Relaxed structures: RbRhS2

In RbRhS2, every S atom was replaced by Se or Te. Each began in the structure of RbRhS2, and the atoms and the lattice relaxed within its symmetry.

RbRhS2 (R3m), relaxed in rev-vdW-DF2 (VASP):
{"group": "R3m", "cell": {"a": 3.699, "c": 21.266}, "sites": [["Rb", "3a", 0, 0, 0], ["Rh", "3a", 0, 0, 0.1701], ["S", "3a", 0, 0, 0.556], ["S", "3a", 0, 0, 0.7828]]}

RbRhS2 (R3m), relaxed in SCAN (VASP):
{"group": "R3m", "cell": {"a": 3.683, "c": 21.493}, "sites": [["Rb", "3a", 0, 0, 0.9996], ["Rh", "3a", 0, 0, 0.8302], ["S", "3a", 0, 0, 0.2172], ["S", "3a", 0, 0, 0.4442]]}

RbRhS2 (R3m), relaxed in MS1 (VASP):
{"group": "R3m", "cell": {"a": 3.701, "c": 21.702}, "sites": [["Rb", "3a", 0, 0, 0.9994], ["Rh", "3a", 0, 0, 0.8304], ["S", "3a", 0, 0, 0.2168], ["S", "3a", 0, 0, 0.4446]]}

RbRhS2 (R3m), relaxed in vdW-DF2 (SIESTA):
{"group": "R3m", "cell": {"a": 3.841, "c": 22.069}, "sites": [["Rb", "3a", 0, 0, 0.9994], ["Rh", "3a", 0, 0, 0.8303], ["S", "3a", 0, 0, 0.2189], ["S", "3a", 0, 0, 0.4425]]}

RbRhSe2 (R3m), relaxed in rev-vdW-DF2 (VASP):
{"group": "R3m", "cell": {"a": 3.879, "c": 22.184}, "sites": [["Rb", "3a", 0, 0, 0.0003], ["Rh", "3a", 0, 0, 0.1699], ["Se", "3a", 0, 0, 0.5567], ["Se", "3a", 0, 0, 0.782]]}

RbRhSe2 (R3m), relaxed in SCAN (VASP):
{"group": "R3m", "cell": {"a": 3.853, "c": 22.387}, "sites": [["Rb", "3a", 0, 0, 0.9994], ["Rh", "3a", 0, 0, 0.8303], ["Se", "3a", 0, 0, 0.2177], ["Se", "3a", 0, 0, 0.4437]]}

RbRhSe2 (R3m), relaxed in MS1 (VASP):
{"group": "R3m", "cell": {"a": 3.873, "c": 22.572}, "sites": [["Rb", "3a", 0, 0, 0.0009], ["Rh", "3a", 0, 0, 0.1695], ["Se", "3a", 0, 0, 0.5555], ["Se", "3a", 0, 0, 0.7831]]}

RbRhSe2 (R3m), relaxed in vdW-DF2 (SIESTA):
{"group": "R3m", "cell": {"a": 4.042, "c": 23.061}, "sites": [["Rb", "3a", 0, 0, 0.0009], ["Rh", "3a", 0, 0, 0.1695], ["Se", "3a", 0, 0, 0.5588], ["Se", "3a", 0, 0, 0.7797]]}

RbRhTe2 (R3m), relaxed in PBEsol (Quantum ESPRESSO):
{"group": "R3m", "cell": {"a": 4.119, "c": 23.565}, "sites": [["Rb", "3a", 0, 0, 0.0008], ["Rh", "3a", 0, 0, 0.1696], ["Te", "3a", 0, 0, 0.5558], ["Te", "3a", 0, 0, 0.7827]]}

RbRhTe2 (R3m), relaxed in rev-vdW-DF2 (VASP):
{"group": "R3m", "cell": {"a": 4.123, "c": 23.877}, "sites": [["Rb", "3a", 0, 0, 0.9989], ["Rh", "3a", 0, 0, 0.8305], ["Te", "3a", 0, 0, 0.2179], ["Te", "3a", 0, 0, 0.4437]]}

RbRhTe2 (R3m), relaxed in SCAN (VASP):
{"group": "R3m", "cell": {"a": 4.102, "c": 23.97}, "sites": [["Rb", "3a", 0, 0, 0.0011], ["Rh", "3a", 0, 0, 0.1694], ["Te", "3a", 0, 0, 0.555], ["Te", "3a", 0, 0, 0.7833]]}

RbRhTe2 (R3m), relaxed in MS1 (VASP):
{"group": "R3m", "cell": {"a": 4.115, "c": 24.211}, "sites": [["Rb", "3a", 0, 0, 0.0013], ["Rh", "3a", 0, 0, 0.1693], ["Te", "3a", 0, 0, 0.5543], ["Te", "3a", 0, 0, 0.784]]}

RbRhTe2 (R3m), relaxed in vdW-DF2 (SIESTA):
{"group": "R3m", "cell": {"a": 4.318, "c": 24.723}, "sites": [["Rb", "3a", 0, 0, 0.9985], ["Rh", "3a", 0, 0, 0.8309], ["Te", "3a", 0, 0, 0.2203], ["Te", "3a", 0, 0, 0.4415]]}

RbRhSe2 (R3m), held on the lattice of RbRhS2, relaxed in r2SCAN (VASP):
{"group": "R3m", "cell": {"a": 3.692, "c": 21.541}, "sites": [["Rb", "3a", 0, 0, 0.0007], ["Rh", "3a", 0, 0, 0.1698], ["Se", "3a", 0, 0, 0.56], ["Se", "3a", 0, 0, 0.7783]]}

RbRhSe2 (R3m), held on the lattice of RbRhS2, relaxed in PBEsol (Quantum ESPRESSO):
{"group": "R3m", "cell": {"a": 3.681, "c": 20.997}, "sites": [["Rb", "3a", 0, 0, 0.9998], ["Rh", "3a", 0, 0, 0.8299], ["Se", "3a", 0, 0, 0.2215], ["Se", "3a", 0, 0, 0.4399]]}

RbRhSe2 (R3m), held on the lattice of RbRhS2, relaxed in rev-vdW-DF2 (VASP):
{"group": "R3m", "cell": {"a": 3.699, "c": 21.266}, "sites": [["Rb", "3a", 0, 0, 0.9996], ["Rh", "3a", 0, 0, 0.8299], ["Se", "3a", 0, 0, 0.2221], ["Se", "3a", 0, 0, 0.4394]]}

RbRhSe2 (R3m), held on the lattice of RbRhS2, relaxed in SCAN (VASP):
{"group": "R3m", "cell": {"a": 3.683, "c": 21.494}, "sites": [["Rb", "3a", 0, 0, 0.9993], ["Rh", "3a", 0, 0, 0.8302], ["Se", "3a", 0, 0, 0.2214], ["Se", "3a", 0, 0, 0.4403]]}

RbRhSe2 (R3m), held on the lattice of RbRhS2, relaxed in MS1 (VASP):
{"group": "R3m", "cell": {"a": 3.701, "c": 21.7}, "sites": [["Rb", "3a", 0, 0, 0.0008], ["Rh", "3a", 0, 0, 0.1696], ["Se", "3a", 0, 0, 0.559], ["Se", "3a", 0, 0, 0.7794]]}

RbRhSe2 (R3m), held on the lattice of RbRhS2, relaxed in vdW-DF2 (SIESTA):
{"group": "R3m", "cell": {"a": 3.841, "c": 22.067}, "sites": [["Rb", "3a", 0, 0, 0.001], ["Rh", "3a", 0, 0, 0.1697], ["Se", "3a", 0, 0, 0.562], ["Se", "3a", 0, 0, 0.7763]]}
